Hg5SeTe4 (Imm2)

Hg5SeTe4 was built from Zn5SeTe4 (Imm2; itself made from ZnTe by substitution) by replacing Zn by Hg.

How was it computed?
Structure relaxed by r2SCAN in the program VASP. Relaxed separately: PBEsol (VASP) and the machine-learned potential PET-OMat-S.

Computing times, on virtual CPUs of a shared server
Method | k-points | One run
r2SCAN (VASP) | 6×6×6 | not given
r2SCAN (GPAW) | 6×6×6 | 48 min on 8 CPUs
PBEsol (VASP) | 6×6×6 | not given
TPSS (VASP) | 6×6×6 | not given
PET-OMat-S | n/a | under 1 s on 1 CPU
One run is the wall time to compute the 10-atom cell from scratch, at fixed geometry with those k-points, plus any analysis of its bands, orbitals and charges, which differs between methods.

What does the calculation predict?
Property | Method and value
Formation energy (eV/atom) | r2SCAN gives −0.199, PBEsol gives −0.152, PET-OMat-S gives −0.164
Volume per atom (Å³) | r2SCAN gives 34.32, PBEsol gives 33.41, PET-OMat-S gives 35.67
Bulk modulus (GPa) | PET-OMat-S gives 32

It has no band gap in r2SCAN.

What is known of its stability?
At 0 K, PET-OMat-S finds no imaginary vibration in a supercell of 40 atoms.

Where are the atoms?
The crystal is orthorhombic (Imm2). Its primitive cell in POSCAR format:
Hg5SeTe4
1.0
0 -4.6036 0
0 0 6.4837
-11.4988 2.3018 3.2419
Hg Se Te
5 1 4
Direct
0 0.5221 0
0.594 0.9037 0.1881
0.202 0.2891 0.404
0.798 0.6931 0.596
0.406 0.0918 0.8119
0.5 0.7494 0
0.0977 0.155 0.1954
0.6966 0.5511 0.3932
0.3034 0.9442 0.6068
0.9023 0.3504 0.8046